Relaxed structures: Sn6SiO8

In Sn6SiO8, every Sn atom was replaced by Cu, Ge or Pb. Each began in the structure of Sn6SiO8, and the atoms and the lattice relaxed within its symmetry.

Sn6SiO8 (F-43m), relaxed in HSE06 (VASP):
{"group": "F-43m", "cell": {"a": 10.374}, "sites": [["O", "16e", 0.1033, 0.1033, 0.1033], ["O", "16e", 0.1581, 0.1581, 0.8419], ["Si", "4d", 0.25, 0.25, 0.75], ["Sn", "24f", 0, 0, 0.2407]]}

Sn6SiO8 (F-43m), relaxed in PBEsol (Quantum ESPRESSO):
{"group": "F-43m", "cell": {"a": 10.281}, "sites": [["O", "16e", 0.1061, 0.1061, 0.1061], ["O", "16e", 0.1571, 0.1571, 0.8429], ["Si", "4d", 0.25, 0.25, 0.75], ["Sn", "24f", 0, 0, 0.2435]]}

Cu6SiO8 (F-43m), spin-polarized, unstable to distortion according to a learned potential, relaxed in HSE06 (VASP):
{"group": "F-43m", "cell": {"a": 9.568}, "sites": [["Cu", "24f", 0, 0, 0.1928], ["O", "16e", 0.1342, 0.1342, 0.1342], ["O", "16e", 0.1511, 0.1511, 0.8489], ["Si", "4d", 0.25, 0.25, 0.75]]}

Cu6SiO8 (F-43m), spin-polarized, unstable to distortion according to a learned potential, relaxed in PBEsol (Quantum ESPRESSO):
{"group": "F-43m", "cell": {"a": 9.606}, "sites": [["Cu", "24f", 0, 0, 0.1899], ["O", "16e", 0.1339, 0.1339, 0.1339], ["O", "16e", 0.1511, 0.1511, 0.8489], ["Si", "4d", 0.25, 0.25, 0.75]]}

Ge6SiO8 (F-43m), unstable to distortion according to a learned potential, relaxed in HSE06 (VASP):
{"group": "F-43m", "cell": {"a": 9.904}, "sites": [["Ge", "24f", 0, 0, 0.2307], ["O", "16e", 0.1002, 0.1002, 0.1002], ["O", "16e", 0.1543, 0.1543, 0.8457], ["Si", "4d", 0.25, 0.25, 0.75]]}

Ge6SiO8 (F-43m), unstable to distortion according to a learned potential, relaxed in PBEsol (Quantum ESPRESSO):
{"group": "F-43m", "cell": {"a": 9.834}, "sites": [["Ge", "24f", 0, 0, 0.2336], ["O", "16e", 0.1028, 0.1028, 0.1028], ["O", "16e", 0.1534, 0.1534, 0.8466], ["Si", "4d", 0.25, 0.25, 0.75]]}

Pb6SiO8 (F-43m), unstable to distortion according to a learned potential, relaxed in HSE06 (VASP):
{"group": "F-43m", "cell": {"a": 10.678}, "sites": [["O", "16e", 0.1062, 0.1062, 0.1062], ["O", "16e", 0.1607, 0.1607, 0.8393], ["Pb", "24f", 0, 0, 0.2426], ["Si", "4d", 0.25, 0.25, 0.75]]}

Pb6SiO8 (F-43m), unstable to distortion according to a learned potential, relaxed in PBEsol (Quantum ESPRESSO):
{"group": "F-43m", "cell": {"a": 10.57}, "sites": [["O", "16e", 0.1091, 0.1091, 0.1091], ["O", "16e", 0.1595, 0.1595, 0.8405], ["Pb", "24f", 0, 0, 0.2452], ["Si", "4d", 0.25, 0.25, 0.75]]}

Pb6SiO8 (F-43m), held on the lattice of Sn6SiO8, relaxed in HSE06 (VASP):
{"group": "F-43m", "cell": {"a": 10.375}, "sites": [["O", "16e", 0.1102, 0.1102, 0.1102], ["O", "16e", 0.159, 0.159, 0.841], ["Pb", "24f", 0, 0, 0.2482], ["Si", "4d", 0.25, 0.25, 0.75]]}

Pb6SiO8 (F-43m), held on the lattice of Sn6SiO8, relaxed in PBEsol (Quantum ESPRESSO):
{"group": "F-43m", "cell": {"a": 10.282}, "sites": [["O", "16e", 0.1133, 0.1133, 0.1133], ["O", "16e", 0.1578, 0.1578, 0.8422], ["Pb", "24f", 0, 0, 0.2506], ["Si", "4d", 0.25, 0.25, 0.75]]}

Pb6SiO8 (F-43m), held on the lattice of Sn6SiO8, relaxed in r2SCAN (VASP):
{"group": "F-43m", "cell": {"a": 10.359}, "sites": [["O", "16e", 0.1115, 0.1115, 0.1115], ["O", "16e", 0.1587, 0.1587, 0.8413], ["Pb", "24f", 0, 0, 0.2496], ["Si", "4d", 0.25, 0.25, 0.75]]}
